Relaxed structures: Cs2NaYF6

One point defect at a time was put into Cs2NaYF6: Cs vacancy; Na interstitial; H interstitial. The perfect cell has 30 atoms. Its lattice was held, and the atoms relaxed.

A neutral Cs vacancy in Cs2NaYF6 (Fm-3m), 30-atom cell, spin-polarized, relaxed in PBE (VASP):
{"group": "I-4m2", "cell": {"a": 6.498, "c": 27.57}, "sites": [["Cs", "2c", 0, 0.5, 0.25], ["Cs", "4f", 0, 0.5, 0.0826], ["Cs", "4f", 0, 0.5, 0.5861], ["F", "4e", 0, 0, 0.0794], ["F", "4e", 0, 0, 0.2524], ["F", "4e", 0, 0, 0.4118], ["F", "8g", 0.2386, 0.2386, 0], ["F", "16j", 0.2305, 0.2453, 0.3363], ["Na", "2b", 0, 0, 0.5], ["Na", "4e", 0, 0, 0.1683], ["Y", "2a", 0, 0, 0], ["Y", "4e", 0, 0, 0.3308]]}

A neutral Na interstitial in Cs2NaYF6 (Fm-3m), 30-atom cell, relaxed in PBE (VASP):
{"group": "Imm2", "cell": {"a": 6.498, "b": 27.57, "c": 6.498}, "sites": [["Cs", "4d", 0, 0.0865, 0.5068], ["Cs", "4d", 0, 0.2478, 0.5245], ["Cs", "4d", 0, 0.3979, 0.5361], ["F", "4c", 0.2081, 0.5, 0.6467], ["F", "4c", 0.2162, 0, 0.7123], ["F", "4d", 0, 0.0801, 0.9983], ["F", "4d", 0, 0.2516, 0.0223], ["F", "4d", 0, 0.4097, 0.0123], ["F", "8e", 0.2366, 0.3295, 0.2646], ["F", "8e", 0.2397, 0.3293, 0.7867], ["Na", "2b", 0, 0.5, 0.3727], ["Na", "2b", 0, 0.5, 0.9316], ["Na", "4d", 0, 0.1679, 0.0183], ["Y", "2a", 0, 0, 0.983], ["Y", "4d", 0, 0.3302, 0.026]]}

A neutral H interstitial in Cs2NaYF6 (Fm-3m), 30-atom cell, relaxed in PBE (VASP):
31
Lattice="4.595 0 4.595 4.595 0 -4.595 4.595 13.7849 0" pbc="T T T"
Y 9.19 13.701 -4.439
H 4.595 2.987 -3.415
F 4.595 3.716 -2.648
F 4.595 0.025 -2.283
Cs 6.936 7.076 -2.288
Cs 7.133 2.273 -2.164
Cs 6.866 11.524 -2.201
F 9.19 9.464 -2.125
F 2.412 4.625 -0.151
F 6.778 4.625 -0.151
Na 9.19 4.969 -0.158
F 9.19 7.185 -0.057
Y 4.595 4.673 -0.045
F 2.174 0.04 0.13
F 7.016 0.04 0.13
Na 4.595 0.076 0.061
F 4.595 2.461 0.053
Na 4.595 9.22 0.077
F 6.998 9.34 0.062
F 11.381 9.34 0.062
Y 9.19 9.354 0.058
F 9.19 11.538 0.119
F 4.595 11.571 0.09
F 9.19 2.204 0.167
F 4.595 6.863 0.229
F 4.595 4.698 2.157
Cs 6.849 7.076 2.307
F 9.19 9.317 2.251
Cs 6.651 2.273 2.431
Cs 6.919 11.524 2.394
F 4.595 0.022 2.559
